Relaxed structures: CeO2

One point defect at a time was put into CeO2: O vacancy; Ce vacancy; O interstitial. The perfect cell has 48 atoms. Its lattice was held, and the atoms relaxed.

A neutral O vacancy in CeO2 (Fm-3m), 48-atom cell, spin-polarized, relaxed in PBEsol:
{"group": "I-43m", "cell": {"a": 10.796}, "sites": [["Ce", "8c", 0.1338, 0.1338, 0.1338], ["Ce", "24g", 0.1237, 0.1237, 0.6256], ["O", "6b", 0, 0, 0.5], ["O", "8c", 0.2458, 0.2458, 0.7542], ["O", "12d", 0, 0.25, 0.5], ["O", "12e", 0, 0, 0.2329], ["O", "24g", 0.0042, 0.2523, 0.2523]]}

A neutral Ce vacancy in CeO2 (Fm-3m), 48-atom cell, spin-polarized, relaxed in PBEsol:
{"group": "Im-3m", "cell": {"a": 10.796}, "sites": [["Ce", "6b", 0, 0, 0.5], ["Ce", "24h", 0, 0.2487, 0.2487], ["O", "16f", 0.1303, 0.1303, 0.1303], ["O", "48k", 0.1245, 0.3751, 0.3751]]}

A neutral O interstitial in CeO2 (Fm-3m), 48-atom cell, relaxed in PBEsol:
{"group": "R3m", "cell": {"a": 15.268, "c": 9.35}, "sites": [["Ce", "3a", 0, 0, 0.2648], ["Ce", "9b", 0.0014, 0.5007, 0.2522], ["Ce", "9b", 0.0866, 0.1732, 0.9169], ["Ce", "9b", 0.1683, 0.0842, 0.5897], ["Ce", "18c", 0.0007, 0.2493, 0.253], ["O", "3a", 0, 0, 0.5074], ["O", "3a", 0, 0, 0.8427], ["O", "3a", 0, 0, 0.9941], ["O", "9b", 0.0046, 0.5023, 0.9991], ["O", "9b", 0.0809, 0.1619, 0.1677], ["O", "9b", 0.0841, 0.1682, 0.6709], ["O", "9b", 0.1654, 0.0827, 0.3403], ["O", "9b", 0.1683, 0.3365, 0.835], ["O", "9b", 0.1806, 0.0903, 0.8362], ["O", "18c", 0.0036, 0.253, 0.0035], ["O", "18c", 0.0839, 0.4167, 0.1713]]}
